Mg2Hg2Pb3GeAs8 (C2)

Mg2Hg2Pb3GeAs8 was derived from MgHgSn2As4 (I-4) by replacing Sn by Pb, then replacing 25% of the Pb by Ge in an ordered pattern.

The geometry is from r2SCAN (VASP, 500 eV cutoff) under symmetry constraints. Values from PBEsol (VASP), the machine-learned potential PET-OMat-S and GAM (VASP) follow a separate relaxation.

Computing times, on virtual CPUs of a shared Intel Xeon server
Method | k-points | One run
r2SCAN (VASP) | 4×4×3 | 3.4 min on 6 CPUs
PBEsol (VASP) | 4×4×3 | 2.9 min on 4 CPUs
GAM (VASP) | 4×4×3 | 3.4 min on 6 CPUs
MS2 (VASP) | 4×4×3 | 10 min on 1 CPU
r2SCAN0 (VASP) | 2×2×2 | 3 min on 16 CPUs
HSE06 (VASP) | 2×2×2 | 3.3 min on 16 CPUs
PET-OMat-S | n/a | under 1 s on 1 CPU
One run is the wall time to compute the 16-atom cell from scratch, at fixed geometry with those k-points, plus any analysis of its bands, orbitals and charges, which differs between methods.

GAM is a nonseparable gradient functional of the Minnesota family, made for molecules, including those with transition metals.

Monoclinic, C2 (No. 5), with a = 8.693 Å, b = 12.066 Å, c = 8.688 Å, β = 90.0°
Mg 2a (0, 0.0022, 0), 2b (0, 0.4989, 1/2)
As 4c (0.002, 0.3838, 0.236), 4c (0.492, 0.3778, 0.242), 4c (0.263, 0.1104, 0.004), 4c (0.257, 0.1275, 0.495)
Ge 2a (0, 0.4981, 0)
Pb 2b (0, 0.0019, 1/2), 4c (0.246, 0.7501, 0.242)
Hg 4c (0.246, 0.2499, 0.242)

Mg has 4 As at 2.58 to 2.68 Å; Hg has 4 As at 2.64 to 2.67 Å; Ge has 4 As at 2.47 Å.

Property | Method and value
Formation energy (eV/atom) | r2SCAN gives −0.109, PBEsol gives 0.007, PET-OMat-S gives −0.019, GAM gives 0.146
Volume per atom (Å³) | r2SCAN gives 28.48, PBEsol gives 28.22, PET-OMat-S gives 29.61, GAM gives 31.13
Bulk modulus (GPa) | PET-OMat-S gives 43

It has no band gap in r2SCAN.

At 0 K, PET-OMat-S finds no imaginary vibration at the zone centre. Its r2SCAN energy of mixing from MgHgPb2As4 and MgHgGe2As4 in the I-4 structure is +9 meV/atom.